Monoclinic In2PdHg2Cl8 from first principles

This crystal was modelled from Tl2PdHg2Cl8 (C2/m) by replacing Tl by In.

Method
r2SCAN+rVV10: meta-GGA DFT (our DFT code), gave the structure
HSE06: hybrid DFT (our DFT code), at the r2SCAN+rVV10 geometry
rVV10: plane-wave DFT (our DFT code), relaxed for itself

Computing times, on virtual CPUs of a shared AMD EPYC server
Method | k-points | One run
r2SCAN+rVV10 (our DFT code) | 5×5×3 | 1.7 min on 2 CPUs
r2SCAN+rVV10 (VASP) | 5×5×3 | not given
rVV10 (our DFT code) | 5×5×3 | 73 s on 1 CPU
rMS-RPBEl (VASP) | 5×5×3 | not given
r2SCAN (our DFT code) | 5×5×3 | 82 s on 1 CPU
DD-r2SCANH (our DFT code) | 3×3×2 | 80 s on 2 CPUs
HSE06 (our DFT code) | 3×3×2 | 76 s on 2 CPUs
One run is the wall time to compute the 13-atom cell from scratch, at fixed geometry with those k-points, plus any analysis of its bands, orbitals and charges, which differs between methods. One run of DD-r2SCANH (our DFT code) leaves out the run for its permittivity. Semilocal runs correct the energies, forces and stresses of HSE06 (our DFT code) for a coarse k-mesh, and a single run's time leaves them out.

Spin-orbit coupling is left out of the properties listed below, though the crystal holds Hg. The HSE06 k-mesh is coarse, which can put its gap about 0.05 eV off.

Structure
The crystal is monoclinic (C2/m). Its primitive cell in POSCAR format:
In2PdHg2Cl8
1.0
5.6409 -3.313 0.0399
5.6409 3.313 0.0399
-3.1362 0 9.0376
Cl Pd Hg In
8 1 2 2
Direct
0.0842 0.0842 0.6971
0.9158 0.9158 0.3029
0.3513 0.3513 0.51
0.6487 0.6487 0.49
0.8965 0.3835 0.1264
0.1035 0.6165 0.8736
0.6165 0.1035 0.8736
0.3835 0.8965 0.1264
0 0 0
0.1342 0.1342 0.4042
0.8658 0.8658 0.5958
0.397 0.397 0.1598
0.603 0.603 0.8402

Pd has 4 Cl at 2.31 Å.

Properties
Property | Method and value
Band gap (eV) | r2SCAN+rVV10 gives 1.24, HSE06 gives 2.16, rVV10 gives 1.07
Formation energy (eV/atom) | r2SCAN+rVV10 gives −0.881, rVV10 gives −0.840
Volume per atom (Å³) | r2SCAN+rVV10 gives 26.05, rVV10 gives 26.79
Bulk modulus (GPa) | rVV10 gives 21
Shear modulus (GPa) | rVV10 gives 8
Highest TO phonon at Γ (cm⁻¹) | rVV10 gives 320

In r2SCAN+rVV10 the gap is indirect; the valence edge is mainly In s and Cl p; the conduction edge is mainly Pd d and Cl p. The hybrid DD-r2SCANH in our DFT code disagrees on the band gap, giving 2.83 eV.

Stability
At 0 K, rVV10 finds no imaginary vibration at the zone centre.